Relaxed structures: SnHfO3

Biaxial strain was applied to SnHfO3 in the (0001) plane. Positive strain is tensile. Indices refer to the conventional cell of the ordered crystal (R-3). The atoms and the rest of the lattice relaxed, so that the only stress is the imposed one.

SnHfO3 (R-3), relaxed in LDA (GPAW):
{"group": "R-3", "cell": {"a": 5.336, "c": 19.81}, "sites": [["Hf", "6c", 0, 0, 0.3326], ["O", "18f", 0.0014, 0.6567, 0.0551], ["Sn", "6c", 0, 0, 0.11]]}

SnHfO3 (R-3), relaxed in optB88-vdW (CP2K):
{"group": "R-3", "cell": {"a": 5.423, "c": 20.664}, "sites": [["Hf", "6c", 0, 0, 0.3332], ["O", "18f", 0.0003, 0.3514, 0.053], ["Sn", "6c", 0, 0, 0.1071]]}

SnHfO3 (R-3), -1.5% biaxial strain in the (0001) plane, relaxed in rev-vdW-DF2 (VASP):
{"group": "R-3", "cell": {"a": 5.332, "c": 20.749}, "sites": [["Hf", "6c", 0, 0, 0.333], ["O", "18f", 0.0008, 0.6543, 0.054], ["Sn", "6c", 0, 0, 0.1086]]}

SnHfO3 (R-3), -1.5% biaxial strain in the (0001) plane, relaxed in optB88-vdW (CP2K):
{"group": "R-3", "cell": {"a": 5.342, "c": 21.078}, "sites": [["Hf", "6c", 0, 0, 0.3329], ["O", "18f", 0.0007, 0.3501, 0.0528], ["Sn", "6c", 0, 0, 0.1071]]}

SnHfO3 (R-3), -3% biaxial strain in the (0001) plane, relaxed in rev-vdW-DF2 (VASP):
{"group": "R-3", "cell": {"a": 5.251, "c": 21.088}, "sites": [["Hf", "6c", 0, 0, 0.3328], ["O", "18f", 0.0011, 0.345, 0.054], ["Sn", "6c", 0, 0, 0.1091]]}

SnHfO3 (R-3), -3% biaxial strain in the (0001) plane, relaxed in optB88-vdW (CP2K):
{"group": "R-3", "cell": {"a": 5.26, "c": 21.593}, "sites": [["Hf", "6c", 0, 0, 0.3328], ["O", "18f", 0.0009, 0.3485, 0.0523], ["Sn", "6c", 0, 0, 0.1066]]}

SnHfO3 (R-3), -4.5% biaxial strain in the (0001) plane, relaxed in rev-vdW-DF2 (VASP):
{"group": "R-3", "cell": {"a": 5.169, "c": 21.421}, "sites": [["Hf", "6c", 0, 0, 0.3326], ["O", "18f", 0.0015, 0.3437, 0.0541], ["Sn", "6c", 0, 0, 0.1096]]}

SnHfO3 (R-3), -4.5% biaxial strain in the (0001) plane, relaxed in LDA (GPAW):
{"group": "R-3", "cell": {"a": 5.096, "c": 20.718}, "sites": [["Hf", "6c", 0, 0, 0.3317], ["O", "18f", 0.0031, 0.3414, 0.0555], ["Sn", "6c", 0, 0, 0.1121]]}

SnHfO3 (R-3), -4.5% biaxial strain in the (0001) plane, relaxed in optB88-vdW (CP2K):
{"group": "R-3", "cell": {"a": 5.179, "c": 21.834}, "sites": [["Hf", "6c", 0, 0, 0.3327], ["O", "18f", 0.001, 0.3473, 0.0526], ["Sn", "6c", 0, 0, 0.1075]]}

SnHfO3 (R-3), -4.5% biaxial strain in the (0001) plane, other dimensions held, relaxed in rev-vdW-DF2 (VASP):
{"group": "R-3", "cell": {"a": 5.169, "c": 20.386}, "sites": [["Hf", "6c", 0, 0, 0.3324], ["O", "18f", 0.002, 0.3442, 0.0567], ["Sn", "6c", 0, 0, 0.1148]]}

SnHfO3 (R-3), -4.5% biaxial strain in the (0001) plane, other dimensions held, relaxed in optB88-vdW (CP2K):
{"group": "R-3", "cell": {"a": 5.179, "c": 20.662}, "sites": [["Hf", "6c", 0, 0, 0.3323], ["O", "18f", 0.0019, 0.3479, 0.0555], ["Sn", "6c", 0, 0, 0.1131]]}
